Relaxed structures: Ta2NbIr

In Ta2NbIr, one Nb atom in 8 was replaced by Ti, Hf or W. All runs used one cell of 32 atoms, in which the atoms and the lattice relaxed.

Ti substituting for Nb in Ta2NbIr (Fm-3m), 1 in 8, relaxed in r2SCAN (VASP):
{"group": "Fm-3m", "cell": {"a": 12.865}, "sites": [["Ir", "8c", 0.25, 0.25, 0.25], ["Ir", "24e", 0, 0, 0.249], ["Nb", "4b", 0, 0, 0.5], ["Nb", "24d", 0, 0.25, 0.25], ["Ta", "32f", 0.1249, 0.1249, 0.3751], ["Ta", "32f", 0.125, 0.125, 0.125], ["Ti", "4a", 0, 0, 0]]}

Ti substituting for Nb in Ta2NbIr (Fm-3m), 1 in 8, relaxed in PBEsol (VASP):
{"group": "Fm-3m", "cell": {"a": 12.782}, "sites": [["Ir", "8c", 0.25, 0.25, 0.25], ["Ir", "24e", 0, 0, 0.2491], ["Nb", "4b", 0, 0, 0.5], ["Nb", "24d", 0, 0.25, 0.25], ["Ta", "32f", 0.1249, 0.1249, 0.1249], ["Ta", "32f", 0.125, 0.125, 0.375], ["Ti", "4a", 0, 0, 0]]}

Hf substituting for Nb in Ta2NbIr (Fm-3m), 1 in 8, relaxed in r2SCAN (VASP):
{"group": "Fm-3m", "cell": {"a": 12.895}, "sites": [["Hf", "4a", 0, 0, 0], ["Ir", "8c", 0.25, 0.25, 0.25], ["Ir", "24e", 0, 0, 0.2504], ["Nb", "4b", 0, 0, 0.5], ["Nb", "24d", 0, 0.25, 0.25], ["Ta", "32f", 0.1246, 0.1246, 0.3754], ["Ta", "32f", 0.1262, 0.1262, 0.1262]]}

Hf substituting for Nb in Ta2NbIr (Fm-3m), 1 in 8, relaxed in PBEsol (VASP):
{"group": "Fm-3m", "cell": {"a": 12.813}, "sites": [["Hf", "4a", 0, 0, 0], ["Ir", "8c", 0.25, 0.25, 0.25], ["Ir", "24e", 0, 0, 0.2504], ["Nb", "4b", 0, 0, 0.5], ["Nb", "24d", 0, 0.25, 0.25], ["Ta", "32f", 0.1246, 0.1246, 0.3754], ["Ta", "32f", 0.1261, 0.1261, 0.1261]]}

W substituting for Nb in Ta2NbIr (Fm-3m), 1 in 8, relaxed in r2SCAN (VASP):
{"group": "Fm-3m", "cell": {"a": 12.875}, "sites": [["Ir", "8c", 0.25, 0.25, 0.25], ["Ir", "24e", 0, 0, 0.2502], ["Nb", "4b", 0, 0, 0.5], ["Nb", "24d", 0, 0.25, 0.25], ["Ta", "32f", 0.1245, 0.1245, 0.1245], ["Ta", "32f", 0.1253, 0.1253, 0.3747], ["W", "4a", 0, 0, 0]]}

W substituting for Nb in Ta2NbIr (Fm-3m), 1 in 8, relaxed in PBEsol (VASP):
{"group": "Fm-3m", "cell": {"a": 12.793}, "sites": [["Ir", "8c", 0.25, 0.25, 0.25], ["Ir", "24e", 0, 0, 0.2505], ["Nb", "4b", 0, 0, 0.5], ["Nb", "24d", 0, 0.25, 0.25], ["Ta", "32f", 0.1244, 0.1244, 0.1244], ["Ta", "32f", 0.1253, 0.1253, 0.3747], ["W", "4a", 0, 0, 0]]}
